Relaxed structures: YSc2AlN4

One point defect at a time was put into YSc2AlN4: N vacancy (next to 1 Al, 4 Sc and 1 Y); Al vacancy. The perfect cell has 32 atoms. Its lattice was held, and the atoms relaxed.

YSc2AlN4 (Cmmm), relaxed in r2SCAN+rVV10:
{"group": "Cmmm", "cell": {"a": 6.325, "b": 9.05, "c": 3.174}, "sites": [["Al", "2b", 0, 0.5, 0], ["N", "4h", 0.2263, 0.5, 0.5], ["N", "4i", 0, 0.2588, 0], ["Sc", "4f", 0.25, 0.25, 0.5], ["Y", "2a", 0, 0, 0]]}

A neutral N vacancy (next to 1 Al, 4 Sc and 1 Y) in YSc2AlN4 (Cmmm), 32-atom cell, relaxed in r2SCAN:
{"group": "Fmm2", "cell": {"a": 6.36, "b": 12.666, "c": 18.14}, "sites": [["Al", "4a", 0, 0, 0.2585], ["Al", "4a", 0, 0, 0.7486], ["Al", "8c", 0, 0.249, 0.9987], ["N", "4a", 0, 0, 0.3697], ["N", "4a", 0, 0, 0.6294], ["N", "4a", 0, 0, 0.8711], ["N", "8c", 0, 0.2496, 0.1206], ["N", "8c", 0, 0.25, 0.38], ["N", "16e", 0.249, 0.1371, 0.0002], ["N", "16e", 0.2494, 0.1121, 0.2491], ["Sc", "16e", 0.2426, 0.1282, 0.6246], ["Sc", "16e", 0.2492, 0.1256, 0.8753], ["Y", "4a", 0, 0, 0.4999], ["Y", "4a", 0, 0, 0.9971], ["Y", "8c", 0, 0.2483, 0.2507]]}

A neutral N vacancy (next to 1 Al, 4 Sc and 1 Y) in YSc2AlN4 (Cmmm), 32-atom cell, relaxed in PBEsol:
{"group": "Fmm2", "cell": {"a": 6.328, "b": 12.589, "c": 18.051}, "sites": [["Al", "4a", 0, 0, 0.2513], ["Al", "4a", 0, 0, 0.7422], ["Al", "8c", 0, 0.2491, 0.0011], ["N", "4a", 0, 0, 0.1287], ["N", "4a", 0, 0, 0.3709], ["N", "4a", 0, 0, 0.63], ["N", "8c", 0, 0.2497, 0.8792], ["N", "8c", 0, 0.2499, 0.6203], ["N", "16e", 0.2489, 0.1368, 0.9997], ["N", "16e", 0.2496, 0.1124, 0.7511], ["Sc", "16e", 0.2424, 0.1282, 0.3753], ["Sc", "16e", 0.2494, 0.1256, 0.1248], ["Y", "4a", 0, 0, 0.003], ["Y", "4a", 0, 0, 0.5002], ["Y", "8c", 0, 0.2483, 0.7492]]}

A neutral N vacancy (next to 1 Al, 4 Sc and 1 Y) in YSc2AlN4 (Cmmm), 32-atom cell, relaxed in r2SCAN+rVV10:
{"group": "Fmm2", "cell": {"a": 6.347, "b": 12.649, "c": 18.1}, "sites": [["Al", "4a", 0, 0, 0.2583], ["Al", "4a", 0, 0, 0.7488], ["Al", "8c", 0, 0.249, 0.9988], ["N", "4a", 0, 0, 0.3697], ["N", "4a", 0, 0, 0.6295], ["N", "4a", 0, 0, 0.8709], ["N", "8c", 0, 0.2496, 0.1205], ["N", "8c", 0, 0.2499, 0.38], ["N", "16e", 0.249, 0.1371, 0.0002], ["N", "16e", 0.2494, 0.1121, 0.249], ["Sc", "16e", 0.2428, 0.1281, 0.6246], ["Sc", "16e", 0.2493, 0.1256, 0.8753], ["Y", "4a", 0, 0, 0.4999], ["Y", "4a", 0, 0, 0.9971], ["Y", "8c", 0, 0.2484, 0.2507]]}

A neutral Al vacancy in YSc2AlN4 (Cmmm), 32-atom cell, relaxed in r2SCAN:
{"group": "Fmmm", "cell": {"a": 6.36, "b": 12.666, "c": 18.14}, "sites": [["Al", "4b", 0, 0, 0.5], ["Al", "8c", 0, 0.25, 0.25], ["N", "8i", 0, 0, 0.1268], ["N", "8i", 0, 0, 0.3781], ["N", "16k", 0.25, 0.1376, 0.25], ["N", "16m", 0, 0.2472, 0.1303], ["N", "16o", 0.2077, 0.1222, 0.5], ["Sc", "32p", 0.2476, 0.1243, 0.3754], ["Y", "8h", 0, 0.2283, 0], ["Y", "8i", 0, 0, 0.2506]]}

A neutral Al vacancy in YSc2AlN4 (Cmmm), 32-atom cell, relaxed in PBEsol:
{"group": "Fmmm", "cell": {"a": 6.328, "b": 12.589, "c": 18.051}, "sites": [["Al", "4a", 0, 0, 0], ["Al", "8c", 0, 0.25, 0.25], ["N", "8i", 0, 0, 0.1219], ["N", "8i", 0, 0, 0.3734], ["N", "16k", 0.25, 0.1372, 0.25], ["N", "16m", 0, 0.2473, 0.3699], ["N", "16o", 0.2094, 0.1223, 0], ["Sc", "32p", 0.2478, 0.1243, 0.1244], ["Y", "8h", 0, 0.229, 0.5], ["Y", "8i", 0, 0, 0.2494]]}

A neutral Al vacancy in YSc2AlN4 (Cmmm), 32-atom cell, relaxed in r2SCAN+rVV10:
{"group": "Fmmm", "cell": {"a": 6.347, "b": 12.649, "c": 18.1}, "sites": [["Al", "4b", 0, 0, 0.5], ["Al", "8c", 0, 0.25, 0.25], ["N", "8i", 0, 0, 0.1265], ["N", "8i", 0, 0, 0.3782], ["N", "16k", 0.25, 0.1376, 0.25], ["N", "16m", 0, 0.2473, 0.1304], ["N", "16o", 0.208, 0.122, 0.5], ["Sc", "32p", 0.2476, 0.1243, 0.3755], ["Y", "8h", 0, 0.2283, 0], ["Y", "8i", 0, 0, 0.2506]]}
